Relaxed structures: CdO

In CdO, every O atom was replaced by S or Se. Each began in the structure of CdO, and the atoms and the lattice relaxed within its symmetry.

CdO (Fm-3m), relaxed in PBE+D3 (Quantum ESPRESSO):
{"group": "Fm-3m", "cell": {"a": 4.742}, "sites": [["Cd", "4a", 0, 0, 0], ["O", "4b", 0, 0, 0.5]]}

CdO (Fm-3m), relaxed in TPSS (VASP):
{"group": "Fm-3m", "cell": {"a": 4.742}, "sites": [["Cd", "4a", 0, 0, 0], ["O", "4b", 0, 0, 0.5]]}

CdS (Fm-3m), relaxed in PBE+D3 (Quantum ESPRESSO):
{"group": "Fm-3m", "cell": {"a": 5.449}, "sites": [["Cd", "4a", 0, 0, 0], ["S", "4b", 0, 0, 0.5]]}

CdS (Fm-3m), relaxed in TPSS (VASP):
{"group": "Fm-3m", "cell": {"a": 5.482}, "sites": [["Cd", "4a", 0, 0, 0], ["S", "4b", 0, 0, 0.5]]}

CdSe (Fm-3m), relaxed in PBE+D3 (Quantum ESPRESSO):
{"group": "Fm-3m", "cell": {"a": 5.674}, "sites": [["Cd", "4a", 0, 0, 0], ["Se", "4b", 0, 0, 0.5]]}

CdSe (Fm-3m), relaxed in TPSS (VASP):
{"group": "Fm-3m", "cell": {"a": 5.717}, "sites": [["Cd", "4a", 0, 0, 0], ["Se", "4b", 0, 0, 0.5]]}
